Crystal record: Na2Ta2Se3S (P3m1)

This crystal was derived from Li2Ta2Se3S (P3m1) by replacing Li by Na.

How was it computed?
VASP relaxed the cell in PBEsol, with PBE PAW potentials (Na_pv, S, Se, Ta_pv), a 520 eV cutoff, Gaussian smearing of 0.02 eV. A copy was also relaxed with the hybrid HSE06 (VASP) and the machine-learned potential PET-OMat-S.

Computing times, on virtual CPUs of a shared Intel Xeon server
Method | k-points | One run
PBEsol (VASP) | 9×9×2 | not given
r2SCAN (GPAW) | 9×9×2 | 2.8 min on 2 CPUs
MS-B86bl (VASP) | 9×9×2 | not given
DD-r2SCANH (VASP) | 5×5×1 | not given
HSE06 (VASP) | 7×7×2 | not given
PET-OMat-S | n/a | under 1 s on 1 CPU
One run is the wall time to compute the 8-atom cell from scratch, at fixed geometry with those k-points, plus any analysis of its bands, orbitals and charges, which differs between methods. One run of DD-r2SCANH (VASP) leaves out the run for its permittivity. Semilocal runs correct the energies, forces and stresses of HSE06 (VASP) for a coarse k-mesh, and a single run's time leaves them out.

The formation energy's elemental references include the S8 molecule. The HSE06 k-mesh is coarse, which can put its gap about 0.05 eV off.

What does the calculation predict?
Property | Method and value
Band gap (eV) | PBEsol gives 0.44, HSE06 gives 0.92
Formation energy (eV/atom) | PBEsol gives −1.033, HSE06 gives −1.138, PET-OMat-S gives −0.986
Volume per atom (Å³) | PBEsol gives 19.21, HSE06 gives 19.35, PET-OMat-S gives 19.95
Bulk modulus (GPa) | PBEsol gives 74, PET-OMat-S gives 69
Harmonic-mean electron mass (m_e) | PBEsol gives 0.462
Harmonic-mean hole mass (m_e) | PBEsol gives 0.70

In PBEsol the gap is indirect; the valence edge is mainly Ta d; the conduction edge is mainly Ta d.

What is known of its stability?
At 0 K, PBEsol finds no imaginary vibration at the zone centre.

Where are the atoms?
The crystal is trigonal (P3m1). Its primitive cell in POSCAR format:
Na2Ta2Se3S
1.0
3.462 0 0
-1.731 2.9982 0
0 0 14.8039
Na S Se Ta
2 1 3 2
Direct
0 0 0.9987
0 0 0.4894
0.6667 0.3333 0.1319
0.3333 0.6667 0.6315
0.3333 0.6667 0.8548
0.6667 0.3333 0.3456
0 0 0.2335
0 0 0.7432